LaVN2 (P4/mmm)

LaVN2 was built from LaN (Fm-3m) by replacing 50% of the La by Y in an ordered pattern, then replacing Y by V.

How was it computed?
Structure relaxed by PBEsol in the program VASP. Relaxed separately: the machine-learned potential PET-OMat-S.

Computing times, on virtual CPUs of a shared Intel Xeon server
Method | k-points | One run
PBEsol (VASP) | 11×11×8 | 3 min on 1 CPU
PET-OMat-S | n/a | under 1 s on 1 CPU
One run is the wall time to compute the 4-atom cell from scratch, at fixed geometry with those k-points, plus any analysis of its bands, orbitals and charges, which differs between methods.

A machine-learned potential finds that this structure, once disturbed, distorts and gains at least 653 meV per atom. The Fermi velocity is from interpolated bands, which at times puts it 10 to 20% too low. The density of states is a broadened average over interpolated bands, and can be 20% or more from the value at the Fermi level itself. Bulk LaVN2 was computed with parallel spins. At its relaxed geometry under PBEsol, the lower of two antiparallel starts ends about 115 meV per magnetic atom lower, so the moment, gap and stability given are not the ground state's.

Where are the atoms?
The crystal is tetragonal (P4/mmm). Its primitive cell in extended XYZ format, in Å:
4
Lattice="1.7242 2.4384 -1.7242 -1.7242 2.4384 1.7242 3.3029 0 3.3029" pbc="T T T"
N 1.651 0 1.651
N 0 2.438 0
La 0 0 0
V 1.651 2.438 1.651

What does the calculation predict?
Formation energy (eV/atom): PBEsol gives −0.562, PET-OMat-S gives −0.553
Spin moment per atom (μB): PBEsol gives 0.41
Volume per atom (Å³): PBEsol gives 13.89, PET-OMat-S gives 14.23
Bulk modulus (GPa): PET-OMat-S gives 145
Density of states at E_F (states/eV per atom): PBEsol gives 1.01
Mean Fermi velocity (10⁵ m/s): PBEsol gives 2.1

It has no band gap in PBEsol, and the states at the Fermi level are mainly V d and N p.

What is known of its stability?
At 0 K, PET-OMat-S finds it unstable, with imaginary vibration at the zone centre (down to 363i cm⁻¹).